Relaxed structures: B3As2Sb

Shear strain was applied to B3As2Sb between [001] and [110]. The strain is the decrease of the right angle between them, in hundredths of a radian. Indices refer to the conventional cell of the ordered crystal (I-4m2). On the cubic axes of the simpler crystal in which As and Sb aren't told apart, [001] is of the type <100> and [110] is of the type <100>. Only the atoms relaxed in the strained cells.

B3As2Sb (I-4m2), relaxed in r2SCAN (VASP):
{"group": "I-4m2", "cell": {"a": 3.495, "c": 14.876}, "sites": [["As", "4e", 0, 0, 0.3293], ["B", "2c", 0, 0.5, 0.25], ["B", "4f", 0, 0.5, 0.5927], ["Sb", "2a", 0, 0, 0]]}

B3As2Sb (I-4m2), relaxed in SCAN (VASP):
{"group": "I-4m2", "cell": {"a": 3.49, "c": 14.864}, "sites": [["As", "4e", 0, 0, 0.3292], ["B", "2c", 0, 0.5, 0.25], ["B", "4f", 0, 0.5, 0.5929], ["Sb", "2a", 0, 0, 0]]}

B3As2Sb (I-4m2), +2.25% shear strain between [001] and [110], relaxed in r2SCAN (VASP):
{"group": "C2", "cell": {"a": 4.942, "b": 4.942, "c": 7.785, "beta": 107.21}, "sites": [["As", "4c", 0.1712, 0.4996, 0.3415], ["B", "2b", 0, 0.7505, 0.5], ["B", "4c", 0.1567, 0.2513, 0.8147], ["Sb", "2a", 0, 0.9978, 0]]}

B3As2Sb (I-4m2), +2.25% shear strain between [001] and [110], relaxed in PBEsol (VASP):
{"group": "C2", "cell": {"a": 4.928, "b": 4.928, "c": 7.763, "beta": 107.21}, "sites": [["As", "4c", 0.1714, 0.4995, 0.3416], ["B", "2b", 0, 0.7506, 0.5], ["B", "4c", 0.1564, 0.2514, 0.8144], ["Sb", "2a", 0, 0.9976, 0]]}

B3As2Sb (I-4m2), +4.5% shear strain between [001] and [110], relaxed in r2SCAN (VASP):
{"group": "C2", "cell": {"a": 4.943, "b": 4.942, "c": 7.734, "beta": 106.04}, "sites": [["As", "4c", 0.1717, 0.4992, 0.3415], ["B", "2b", 0, 0.751, 0.5], ["B", "4c", 0.1561, 0.2525, 0.8147], ["Sb", "2a", 0, 0.9956, 0]]}

B3As2Sb (I-4m2), +4.5% shear strain between [001] and [110], relaxed in PBEsol (VASP):
{"group": "C2", "cell": {"a": 4.929, "b": 4.928, "c": 7.711, "beta": 106.04}, "sites": [["As", "4c", 0.172, 0.4989, 0.3416], ["B", "2b", 0, 0.7513, 0.5], ["B", "4c", 0.1557, 0.2528, 0.8144], ["Sb", "2a", 0, 0.9951, 0]]}

B3As2Sb (I-4m2), +6.75% shear strain between [001] and [110], relaxed in r2SCAN (VASP):
{"group": "C2", "cell": {"a": 4.945, "b": 4.942, "c": 7.682, "beta": 104.86}, "sites": [["As", "4c", 0.1723, 0.4988, 0.3415], ["B", "2b", 0, 0.7515, 0.5], ["B", "4c", 0.1555, 0.2538, 0.8147], ["Sb", "2a", 0, 0.9934, 0]]}

B3As2Sb (I-4m2), +6.75% shear strain between [001] and [110], relaxed in PBEsol (VASP):
{"group": "C2", "cell": {"a": 4.931, "b": 4.928, "c": 7.66, "beta": 104.86}, "sites": [["As", "4c", 0.1726, 0.4984, 0.3416], ["B", "2b", 0, 0.752, 0.5], ["B", "4c", 0.1549, 0.2543, 0.8145], ["Sb", "2a", 0, 0.9926, 0]]}

B3As2Sb (I-4m2), +6.75% shear strain between [001] and [110], relaxed in SCAN (VASP):
{"group": "C2", "cell": {"a": 4.938, "b": 4.936, "c": 7.676, "beta": 104.85}, "sites": [["As", "4c", 0.1725, 0.499, 0.3417], ["B", "2b", 0, 0.7518, 0.5], ["B", "4c", 0.1546, 0.2537, 0.8142], ["Sb", "2a", 0, 0.9928, 0]]}
